Relaxed structures: Ba2BiTaO6

Biaxial strain was applied to Ba2BiTaO6 in the (100) plane. Positive strain is tensile. The atoms and the rest of the lattice relaxed, so that the only stress is the imposed one.

Ba2BiTaO6 (C2/m), relaxed in LDA (SIESTA):
{"group": "C2/m", "cell": {"a": 10.331, "b": 5.96, "c": 6.072, "beta": 125.18}, "sites": [["Ba", "4i", 0.2482, 0, 0.7419], ["Bi", "2a", 0, 0, 0], ["O", "4i", 0.2275, 0.5, 0.8007], ["O", "8j", 0.0412, 0.2671, 0.3155], ["Ta", "2d", 0, 0.5, 0.5]]}

Ba2BiTaO6 (C2/m), +1% biaxial strain in the (100) plane, relaxed in r2SCAN (our DFT code):
{"group": "C2/m", "cell": {"a": 10.467, "b": 6.106, "c": 6.171, "beta": 125.85}, "sites": [["Ba", "4i", 0.2489, 0, 0.7449], ["Bi", "2a", 0, 0, 0], ["O", "4i", 0.2294, 0.5, 0.7947], ["O", "8j", 0.0344, 0.2687, 0.3079], ["Ta", "2d", 0, 0.5, 0.5]]}

Ba2BiTaO6 (C2/m), +1% biaxial strain in the (100) plane, relaxed in PBEsol (our DFT code):
{"group": "C2/m", "cell": {"a": 10.395, "b": 6.069, "c": 6.147, "beta": 125.79}, "sites": [["Ba", "4i", 0.2487, 0, 0.7425], ["Bi", "2a", 0, 0, 0], ["O", "4i", 0.2291, 0.5, 0.8028], ["O", "8j", 0.0396, 0.2679, 0.3135], ["Ta", "2d", 0, 0.5, 0.5]]}

Ba2BiTaO6 (C2/m), +1% biaxial strain in the (100) plane, relaxed in LDA (SIESTA):
{"group": "C2/m", "cell": {"a": 10.342, "b": 6.02, "c": 6.132, "beta": 125.79}, "sites": [["Ba", "4i", 0.2484, 0, 0.7426], ["Bi", "2a", 0, 0, 0], ["O", "4i", 0.2282, 0.5, 0.8029], ["O", "8j", 0.0405, 0.268, 0.3157], ["Ta", "2d", 0, 0.5, 0.5]]}

Ba2BiTaO6 (C2/m), +2% biaxial strain in the (100) plane, relaxed in r2SCAN (our DFT code):
{"group": "C2/m", "cell": {"a": 10.475, "b": 6.166, "c": 6.232, "beta": 126.38}, "sites": [["Ba", "4i", 0.249, 0, 0.7455], ["Bi", "2a", 0, 0, 0], ["O", "4i", 0.23, 0.5, 0.7965], ["O", "8j", 0.0342, 0.2696, 0.3087], ["Ta", "2d", 0, 0.5, 0.5]]}

Ba2BiTaO6 (C2/m), +2% biaxial strain in the (100) plane, relaxed in PBEsol (our DFT code):
{"group": "C2/m", "cell": {"a": 10.405, "b": 6.129, "c": 6.208, "beta": 126.35}, "sites": [["Ba", "4i", 0.2488, 0, 0.7429], ["Bi", "2a", 0, 0, 0], ["O", "4i", 0.2298, 0.5, 0.8047], ["O", "8j", 0.0393, 0.2689, 0.3142], ["Ta", "2d", 0, 0.5, 0.5]]}

Ba2BiTaO6 (C2/m), +2% biaxial strain in the (100) plane, relaxed in LDA (SIESTA):
{"group": "C2/m", "cell": {"a": 10.353, "b": 6.079, "c": 6.193, "beta": 126.35}, "sites": [["Ba", "4i", 0.2485, 0, 0.7431], ["Bi", "2a", 0, 0, 0], ["O", "4i", 0.2287, 0.5, 0.8052], ["O", "8j", 0.0402, 0.269, 0.3163], ["Ta", "2d", 0, 0.5, 0.5]]}

Ba2BiTaO6 (C2/m), +3% biaxial strain in the (100) plane, relaxed in r2SCAN (our DFT code):
{"group": "C2/m", "cell": {"a": 10.485, "b": 6.227, "c": 6.293, "beta": 126.88}, "sites": [["Ba", "4i", 0.249, 0, 0.7519], ["Bi", "2a", 0, 0, 0], ["O", "4i", 0.2306, 0.5, 0.6629], ["O", "8j", 0.0341, 0.2706, 0.7585], ["Ta", "2d", 0, 0.5, 0.5]]}

Ba2BiTaO6 (C2/m), +3% biaxial strain in the (100) plane, relaxed in PBEsol (our DFT code):
{"group": "C2/m", "cell": {"a": 10.414, "b": 6.189, "c": 6.269, "beta": 126.86}, "sites": [["Ba", "4i", 0.2487, 0, 0.743], ["Bi", "2a", 0, 0, 0], ["O", "4i", 0.2304, 0.5, 0.8068], ["O", "8j", 0.0393, 0.2699, 0.3153], ["Ta", "2d", 0, 0.5, 0.5]]}

Ba2BiTaO6 (C2/m), +3% biaxial strain in the (100) plane, relaxed in LDA (SIESTA):
{"group": "C2/m", "cell": {"a": 10.366, "b": 6.139, "c": 6.254, "beta": 126.89}, "sites": [["Ba", "4i", 0.2485, 0, 0.7433], ["Bi", "2a", 0, 0, 0], ["O", "4i", 0.2293, 0.5, 0.8073], ["O", "8j", 0.0401, 0.27, 0.3173], ["Ta", "2d", 0, 0.5, 0.5]]}

Ba2BiTaO6 (C2/m), +3% biaxial strain in the (100) plane, other dimensions held, relaxed in r2SCAN (our DFT code):
{"group": "C2/m", "cell": {"a": 10.566, "b": 6.227, "c": 6.293, "beta": 126.08}, "sites": [["Ba", "4i", 0.2481, 0, 0.744], ["Bi", "2a", 0, 0, 0], ["O", "4i", 0.2293, 0.5, 0.7907], ["O", "8j", 0.0325, 0.2703, 0.3078], ["Ta", "2d", 0, 0.5, 0.5]]}

Ba2BiTaO6 (C2/m), +3% biaxial strain in the (100) plane, other dimensions held, relaxed in PBEsol (our DFT code):
{"group": "C2/m", "cell": {"a": 10.492, "b": 6.189, "c": 6.269, "beta": 126.0}, "sites": [["Ba", "4i", 0.2477, 0, 0.7407], ["Bi", "2a", 0, 0, 0], ["O", "4i", 0.2289, 0.5, 0.7993], ["O", "8j", 0.0382, 0.2695, 0.3139], ["Ta", "2d", 0, 0.5, 0.5]]}

Ba2BiTaO6 (C2/m), +3% biaxial strain in the (100) plane, other dimensions held, relaxed in LDA (SIESTA):
{"group": "C2/m", "cell": {"a": 10.435, "b": 6.139, "c": 6.254, "beta": 125.98}, "sites": [["Ba", "4i", 0.2473, 0, 0.7408], ["Bi", "2a", 0, 0, 0], ["O", "4i", 0.2277, 0.5, 0.8002], ["O", "8j", 0.0394, 0.2695, 0.3164], ["Ta", "2d", 0, 0.5, 0.5]]}
